Relaxed structures: ScRh2NiB

One point defect at a time was put into ScRh2NiB: Sc vacancy; Rh vacancy. The perfect cell has 30 atoms. Its lattice was held, and the atoms relaxed.

A neutral Sc vacancy in ScRh2NiB (P4/mmm), 30-atom cell, relaxed in r2SCAN:
{"group": "C2/m", "cell": {"a": 11.257, "b": 8.199, "c": 8.735, "beta": 105.26}, "sites": [["B", "4e", 0.25, 0.25, 0], ["B", "8j", 0.0827, 0.2485, 0.3312], ["Ni", "4h", 0, 0.2508, 0.5], ["Ni", "8j", 0.1698, 0.2541, 0.1691], ["Rh", "4f", 0.25, 0.25, 0.5], ["Rh", "4i", 0.085, 0.5, 0.3356], ["Rh", "4i", 0.0852, 0, 0.3337], ["Rh", "4i", 0.2494, 0, 0.9992], ["Rh", "8j", 0.083, 0.251, 0.834], ["Sc", "2b", 0, 0.5, 0], ["Sc", "4i", 0.1645, 0, 0.6652], ["Sc", "4i", 0.1659, 0.5, 0.6714]]}

A neutral Sc vacancy in ScRh2NiB (P4/mmm), 30-atom cell, relaxed in PBEsol:
{"group": "C2/m", "cell": {"a": 11.21, "b": 8.154, "c": 8.706, "beta": 105.4}, "sites": [["B", "4e", 0.25, 0.25, 0], ["B", "8j", 0.0827, 0.2487, 0.3315], ["Ni", "4h", 0, 0.2504, 0.5], ["Ni", "8j", 0.1697, 0.254, 0.169], ["Rh", "4f", 0.25, 0.25, 0.5], ["Rh", "4i", 0.085, 0.5, 0.3354], ["Rh", "4i", 0.0854, 0, 0.3325], ["Rh", "4i", 0.2488, 0, 0.9997], ["Rh", "8j", 0.0826, 0.2504, 0.8348], ["Sc", "2b", 0, 0.5, 0], ["Sc", "4i", 0.1643, 0, 0.6655], ["Sc", "4i", 0.1658, 0.5, 0.6715]]}

A neutral Rh vacancy in ScRh2NiB (P4/mmm), 30-atom cell, relaxed in r2SCAN:
{"group": "C2/m", "cell": {"a": 11.257, "b": 8.199, "c": 8.735, "beta": 105.26}, "sites": [["B", "4h", 0, 0.2905, 0.5], ["B", "8j", 0.1674, 0.2503, 0.1702], ["Ni", "4e", 0.25, 0.25, 0], ["Ni", "8j", 0.0828, 0.236, 0.3368], ["Rh", "2c", 0, 0, 0.5], ["Rh", "4g", 0, 0.2469, 0], ["Rh", "4i", 0.1607, 0.5, 0.1606], ["Rh", "4i", 0.1721, 0, 0.1678], ["Rh", "8j", 0.1636, 0.2423, 0.6625], ["Sc", "4i", 0.0786, 0.5, 0.8179], ["Sc", "4i", 0.0827, 0, 0.8329], ["Sc", "4i", 0.2395, 0.5, 0.4989]]}

A neutral Rh vacancy in ScRh2NiB (P4/mmm), 30-atom cell, relaxed in PBEsol:
{"group": "C2/m", "cell": {"a": 11.21, "b": 8.154, "c": 8.706, "beta": 105.4}, "sites": [["B", "4h", 0, 0.2935, 0.5], ["B", "8j", 0.1674, 0.2503, 0.1704], ["Ni", "4e", 0.25, 0.25, 0], ["Ni", "8j", 0.0828, 0.2358, 0.3371], ["Rh", "2c", 0, 0, 0.5], ["Rh", "4g", 0, 0.2474, 0], ["Rh", "4i", 0.1613, 0.5, 0.1598], ["Rh", "4i", 0.1719, 0, 0.1679], ["Rh", "8j", 0.1637, 0.2417, 0.6625], ["Sc", "4i", 0.0783, 0.5, 0.8171], ["Sc", "4i", 0.0827, 0, 0.8331], ["Sc", "4i", 0.2388, 0.5, 0.4987]]}
